Relaxed structures: BaSrTi2O6

Biaxial strain was applied to BaSrTi2O6 in the (001) plane. Positive strain is tensile. The atoms and the rest of the lattice relaxed, so that the only stress is the imposed one.

BaSrTi2O6 (Fm-3m), -1.5% biaxial strain in the (001) plane, relaxed in LDA (VASP):
{"group": "I4/mmm", "cell": {"a": 5.445, "c": 7.897}, "sites": [["Ba", "2b", 0, 0, 0.5], ["O", "4c", 0, 0.5, 0], ["O", "8f", 0.25, 0.25, 0.25], ["Sr", "2a", 0, 0, 0], ["Ti", "4d", 0, 0.5, 0.25]]}

BaSrTi2O6 (Fm-3m), +1.5% biaxial strain in the (001) plane, relaxed in LDA (VASP):
{"group": "I4/mmm", "cell": {"a": 5.611, "c": 7.747}, "sites": [["Ba", "2b", 0, 0, 0.5], ["O", "4c", 0, 0.5, 0], ["O", "8f", 0.25, 0.25, 0.25], ["Sr", "2a", 0, 0, 0], ["Ti", "4d", 0, 0.5, 0.25]]}

BaSrTi2O6 (Fm-3m), +3% biaxial strain in the (001) plane, relaxed in LDA (VASP):
{"group": "I4/mmm", "cell": {"a": 5.694, "c": 7.682}, "sites": [["Ba", "2b", 0, 0, 0.5], ["O", "4c", 0, 0.5, 0], ["O", "8f", 0.25, 0.25, 0.25], ["Sr", "2a", 0, 0, 0], ["Ti", "4d", 0, 0.5, 0.25]]}

BaSrTi2O6 (Fm-3m), +3% biaxial strain in the (001) plane, other dimensions held, relaxed in LDA (VASP):
{"group": "I4/mmm", "cell": {"a": 5.694, "c": 7.818}, "sites": [["Ba", "2b", 0, 0, 0.5], ["O", "4c", 0, 0.5, 0], ["O", "8f", 0.25, 0.25, 0.25], ["Sr", "2a", 0, 0, 0], ["Ti", "4d", 0, 0.5, 0.25]]}
